Relaxed structures: Ru2NiAgAl6

In Ru2NiAgAl6, every Ni atom was replaced by Co, Rh or Pt. Each began in the structure of Ru2NiAgAl6, and the atoms and the lattice relaxed within its symmetry.

Ru2NiAgAl6 (Amm2), relaxed in PBEsol:
{"group": "Amm2", "cell": {"a": 4.421, "b": 4.424, "c": 14.086}, "sites": [["Ag", "2b", 0.5, 0, 0.8985], ["Al", "2a", 0, 0, 0.0048], ["Al", "2a", 0, 0, 0.1956], ["Al", "2a", 0, 0, 0.8031], ["Al", "2b", 0.5, 0, 0.303], ["Al", "2b", 0.5, 0, 0.503], ["Al", "2b", 0.5, 0, 0.6903], ["Ni", "2a", 0, 0, 0.3911], ["Ru", "2a", 0, 0, 0.6044], ["Ru", "2b", 0.5, 0, 0.106]]}

Ru2NiAgAl6 (Amm2), relaxed in r2SCAN+rVV10:
{"group": "Amm2", "cell": {"a": 4.413, "b": 4.416, "c": 14.123}, "sites": [["Ag", "2b", 0.5, 0, 0.8986], ["Al", "2a", 0, 0, 0.0049], ["Al", "2a", 0, 0, 0.1957], ["Al", "2a", 0, 0, 0.803], ["Al", "2b", 0.5, 0, 0.3029], ["Al", "2b", 0.5, 0, 0.5031], ["Al", "2b", 0.5, 0, 0.6904], ["Ni", "2a", 0, 0, 0.391], ["Ru", "2a", 0, 0, 0.6043], ["Ru", "2b", 0.5, 0, 0.106]]}

Ru2NiAgAl6 (Amm2), relaxed in HSE06:
{"group": "Amm2", "cell": {"a": 4.412, "b": 4.414, "c": 14.177}, "sites": [["Ag", "2b", 0.5, 0, 0.8988], ["Al", "2a", 0, 0, 0.0058], ["Al", "2a", 0, 0, 0.1948], ["Al", "2a", 0, 0, 0.8033], ["Al", "2b", 0.5, 0, 0.3032], ["Al", "2b", 0.5, 0, 0.5038], ["Al", "2b", 0.5, 0, 0.6895], ["Ni", "2a", 0, 0, 0.3899], ["Ru", "2a", 0, 0, 0.6048], ["Ru", "2b", 0.5, 0, 0.1062]]}

Ru2NiAgAl6 (Amm2), relaxed in HISS:
{"group": "Amm2", "cell": {"a": 4.389, "b": 4.391, "c": 14.173}, "sites": [["Ag", "2b", 0.5, 0, 0.899], ["Al", "2a", 0, 0, 0.006], ["Al", "2a", 0, 0, 0.1944], ["Al", "2a", 0, 0, 0.8034], ["Al", "2b", 0.5, 0, 0.3033], ["Al", "2b", 0.5, 0, 0.5041], ["Al", "2b", 0.5, 0, 0.6891], ["Ni", "2a", 0, 0, 0.3899], ["Ru", "2a", 0, 0, 0.6047], ["Ru", "2b", 0.5, 0, 0.106]]}

Ru2CoAgAl6 (Amm2), relaxed in PBEsol:
{"group": "Amm2", "cell": {"a": 4.391, "b": 4.395, "c": 14.189}, "sites": [["Ag", "2b", 0.5, 0, 0.8992], ["Al", "2a", 0, 0, 0.005], ["Al", "2a", 0, 0, 0.1964], ["Al", "2a", 0, 0, 0.8041], ["Al", "2b", 0.5, 0, 0.3039], ["Al", "2b", 0.5, 0, 0.5027], ["Al", "2b", 0.5, 0, 0.6893], ["Co", "2a", 0, 0, 0.3906], ["Ru", "2a", 0, 0, 0.6034], ["Ru", "2b", 0.5, 0, 0.1054]]}

Ru2CoAgAl6 (Amm2), relaxed in r2SCAN+rVV10:
{"group": "Amm2", "cell": {"a": 4.383, "b": 4.387, "c": 14.219}, "sites": [["Ag", "2b", 0.5, 0, 0.8992], ["Al", "2a", 0, 0, 0.005], ["Al", "2a", 0, 0, 0.1965], ["Al", "2a", 0, 0, 0.8039], ["Al", "2b", 0.5, 0, 0.3038], ["Al", "2b", 0.5, 0, 0.5028], ["Al", "2b", 0.5, 0, 0.6894], ["Co", "2a", 0, 0, 0.3905], ["Ru", "2a", 0, 0, 0.6033], ["Ru", "2b", 0.5, 0, 0.1055]]}

Ru2CoAgAl6 (Amm2), relaxed in HSE06:
{"group": "Amm2", "cell": {"a": 4.377, "b": 4.38, "c": 14.274}, "sites": [["Ag", "2b", 0.5, 0, 0.8996], ["Al", "2a", 0, 0, 0.0058], ["Al", "2a", 0, 0, 0.1959], ["Al", "2a", 0, 0, 0.8045], ["Al", "2b", 0.5, 0, 0.3043], ["Al", "2b", 0.5, 0, 0.5034], ["Al", "2b", 0.5, 0, 0.6885], ["Co", "2a", 0, 0, 0.3891], ["Ru", "2a", 0, 0, 0.6035], ["Ru", "2b", 0.5, 0, 0.1054]]}

Ru2CoAgAl6 (Amm2), relaxed in HISS:
{"group": "Amm2", "cell": {"a": 4.355, "b": 4.358, "c": 14.256}, "sites": [["Ag", "2b", 0.5, 0, 0.8997], ["Al", "2a", 0, 0, 0.006], ["Al", "2a", 0, 0, 0.1956], ["Al", "2a", 0, 0, 0.8047], ["Al", "2b", 0.5, 0, 0.3045], ["Al", "2b", 0.5, 0, 0.5036], ["Al", "2b", 0.5, 0, 0.6882], ["Co", "2a", 0, 0, 0.389], ["Ru", "2a", 0, 0, 0.6033], ["Ru", "2b", 0.5, 0, 0.1053]]}

Ru2RhAgAl6 (Amm2), relaxed in PBEsol:
{"group": "Amm2", "cell": {"a": 4.421, "b": 4.423, "c": 14.338}, "sites": [["Ag", "2b", 0.5, 0, 0.8992], ["Al", "2a", 0, 0, 0.0062], ["Al", "2a", 0, 0, 0.1942], ["Al", "2a", 0, 0, 0.8014], ["Al", "2b", 0.5, 0, 0.3015], ["Al", "2b", 0.5, 0, 0.5047], ["Al", "2b", 0.5, 0, 0.6893], ["Rh", "2a", 0, 0, 0.3926], ["Ru", "2a", 0, 0, 0.605], ["Ru", "2b", 0.5, 0, 0.1059]]}

Ru2RhAgAl6 (Amm2), relaxed in r2SCAN+rVV10:
{"group": "Amm2", "cell": {"a": 4.414, "b": 4.415, "c": 14.385}, "sites": [["Ag", "2b", 0.5, 0, 0.8993], ["Al", "2a", 0, 0, 0.0064], ["Al", "2a", 0, 0, 0.1943], ["Al", "2a", 0, 0, 0.8013], ["Al", "2b", 0.5, 0, 0.3013], ["Al", "2b", 0.5, 0, 0.5049], ["Al", "2b", 0.5, 0, 0.6894], ["Rh", "2a", 0, 0, 0.3923], ["Ru", "2a", 0, 0, 0.6049], ["Ru", "2b", 0.5, 0, 0.1059]]}

Ru2RhAgAl6 (Amm2), relaxed in HSE06:
{"group": "Amm2", "cell": {"a": 4.411, "b": 4.412, "c": 14.431}, "sites": [["Ag", "2b", 0.5, 0, 0.8998], ["Al", "2a", 0, 0, 0.0071], ["Al", "2a", 0, 0, 0.1936], ["Al", "2a", 0, 0, 0.8017], ["Al", "2b", 0.5, 0, 0.3016], ["Al", "2b", 0.5, 0, 0.5054], ["Al", "2b", 0.5, 0, 0.6884], ["Rh", "2a", 0, 0, 0.3911], ["Ru", "2a", 0, 0, 0.605], ["Ru", "2b", 0.5, 0, 0.1061]]}

Ru2RhAgAl6 (Amm2), relaxed in HISS:
{"group": "Amm2", "cell": {"a": 4.391, "b": 4.392, "c": 14.423}, "sites": [["Ag", "2b", 0.5, 0, 0.9001], ["Al", "2a", 0, 0, 0.0074], ["Al", "2a", 0, 0, 0.1934], ["Al", "2a", 0, 0, 0.8017], ["Al", "2b", 0.5, 0, 0.3016], ["Al", "2b", 0.5, 0, 0.5057], ["Al", "2b", 0.5, 0, 0.6881], ["Rh", "2a", 0, 0, 0.3909], ["Ru", "2a", 0, 0, 0.6049], ["Ru", "2b", 0.5, 0, 0.1061]]}

Ru2PtAgAl6 (Amm2), relaxed in PBEsol:
{"group": "Amm2", "cell": {"a": 4.479, "b": 4.479, "c": 14.159}, "sites": [["Ag", "2b", 0.5, 0, 0.1018], ["Al", "2a", 0, 0, 0.2], ["Al", "2a", 0, 0, 0.8063], ["Al", "2a", 0, 0, 0.9943], ["Al", "2b", 0.5, 0, 0.3091], ["Al", "2b", 0.5, 0, 0.4952], ["Al", "2b", 0.5, 0, 0.6998], ["Pt", "2a", 0, 0, 0.6069], ["Ru", "2a", 0, 0, 0.3935], ["Ru", "2b", 0.5, 0, 0.8931]]}

Ru2PtAgAl6 (Amm2), relaxed in r2SCAN+rVV10:
{"group": "Amm2", "cell": {"a": 4.47, "b": 4.47, "c": 14.206}, "sites": [["Ag", "2b", 0.5, 0, 0.1017], ["Al", "2a", 0, 0, 0.2001], ["Al", "2a", 0, 0, 0.8062], ["Al", "2a", 0, 0, 0.9941], ["Al", "2b", 0.5, 0, 0.309], ["Al", "2b", 0.5, 0, 0.4949], ["Al", "2b", 0.5, 0, 0.6999], ["Pt", "2a", 0, 0, 0.6073], ["Ru", "2a", 0, 0, 0.3935], ["Ru", "2b", 0.5, 0, 0.8931]]}

Ru2PtAgAl6 (Amm2), relaxed in HSE06:
{"group": "Amm2", "cell": {"a": 4.47, "b": 4.47, "c": 14.236}, "sites": [["Ag", "2b", 0.5, 0, 0.1014], ["Al", "2a", 0, 0, 0.1997], ["Al", "2a", 0, 0, 0.8069], ["Al", "2a", 0, 0, 0.9936], ["Al", "2b", 0.5, 0, 0.3101], ["Al", "2b", 0.5, 0, 0.4946], ["Al", "2b", 0.5, 0, 0.6996], ["Pt", "2a", 0, 0, 0.608], ["Ru", "2a", 0, 0, 0.3934], ["Ru", "2b", 0.5, 0, 0.8926]]}

Ru2PtAgAl6 (Amm2), relaxed in HISS:
{"group": "Amm2", "cell": {"a": 4.449, "b": 4.448, "c": 14.23}, "sites": [["Ag", "2b", 0.5, 0, 0.1011], ["Al", "2a", 0, 0, 0.1996], ["Al", "2a", 0, 0, 0.8071], ["Al", "2a", 0, 0, 0.9933], ["Al", "2b", 0.5, 0, 0.3105], ["Al", "2b", 0.5, 0, 0.4944], ["Al", "2b", 0.5, 0, 0.6996], ["Pt", "2a", 0, 0, 0.6082], ["Ru", "2a", 0, 0, 0.3936], ["Ru", "2b", 0.5, 0, 0.8927]]}
